Relaxed structures: CdZn3S3Se

One point defect at a time was put into strained CdZn3S3Se: Se-on-S antisite (next to 3 Cd and 1 Zn); Zn vacancy (next to 4 S). The perfect cell has 32 atoms. Its lattice was held, and the atoms relaxed.

CdZn3S3Se (P3m1), under +3% of biaxial strain in the (0001) plane (on the ordered crystal's own axes), relaxed in PBEsol (VASP):
{"group": "P3m1", "cell": {"a": 4.026, "c": 12.654}, "sites": [["Cd", "1a", 0, 0, 0.9979], ["S", "1a", 0, 0, 0.1975], ["S", "1a", 0, 0, 0.6897], ["S", "1b", "1/3", "2/3", 0.925], ["Se", "1c", "2/3", "1/3", 0.443], ["Zn", "1a", 0, 0, 0.5061], ["Zn", "1b", "1/3", "2/3", 0.7415], ["Zn", "1c", "2/3", "1/3", 0.2494]]}

A neutral Se-on-S antisite (next to 3 Cd and 1 Zn) in CdZn3S3Se (P3m1), under +3% of biaxial strain in the (0001) plane (on the ordered crystal's own axes), 32-atom cell, relaxed in PBEsol (VASP):
{"group": "P3m1", "cell": {"a": 8.052, "c": 12.654}, "sites": [["Cd", "1c", "2/3", "1/3", 0.9974], ["Cd", "3d", 0.1714, 0.3427, 0.0013], ["S", "1c", "2/3", "1/3", 0.197], ["S", "1c", "2/3", "1/3", 0.6898], ["S", "3d", 0.1673, 0.3345, 0.688], ["S", "3d", 0.1673, 0.3345, 0.1998], ["S", "3d", 0.5003, 0.0005, 0.9243], ["Se", "1a", 0, 0, 0.9254], ["Se", "1b", "1/3", "2/3", 0.4436], ["Se", "3d", 0.3338, 0.1669, 0.4429], ["Zn", "1a", 0, 0, 0.7343], ["Zn", "1b", "1/3", "2/3", 0.2513], ["Zn", "1c", "2/3", "1/3", 0.5065], ["Zn", "3d", 0.0004, 0.5002, 0.7408], ["Zn", "3d", 0.1668, 0.3336, 0.505], ["Zn", "3d", 0.3341, 0.1671, 0.2495]]}

A neutral Zn vacancy (next to 4 S) in CdZn3S3Se (P3m1), under +3% of biaxial strain in the (0001) plane (on the ordered crystal's own axes), 32-atom cell, relaxed in PBEsol (VASP):
{"group": "P3m1", "cell": {"a": 8.052, "c": 12.654}, "sites": [["Cd", "1c", "2/3", "1/3", 0.9965], ["Cd", "3d", 0.1578, 0.3157, 0.994], ["S", "1a", 0, 0, 0.9044], ["S", "1c", "2/3", "1/3", 0.1981], ["S", "1c", "2/3", "1/3", 0.6936], ["S", "3d", 0.0023, 0.5012, 0.9276], ["S", "3d", 0.1658, 0.3317, 0.1959], ["S", "3d", 0.1753, 0.3505, 0.6903], ["Se", "1b", "1/3", "2/3", 0.4391], ["Se", "3d", 0.3331, 0.1666, 0.4446], ["Zn", "1b", "1/3", "2/3", 0.2444], ["Zn", "1c", "2/3", "1/3", 0.5112], ["Zn", "3d", 0.0061, 0.5031, 0.7433], ["Zn", "3d", 0.1678, 0.3356, 0.5117], ["Zn", "3d", 0.333, 0.1665, 0.2495]]}
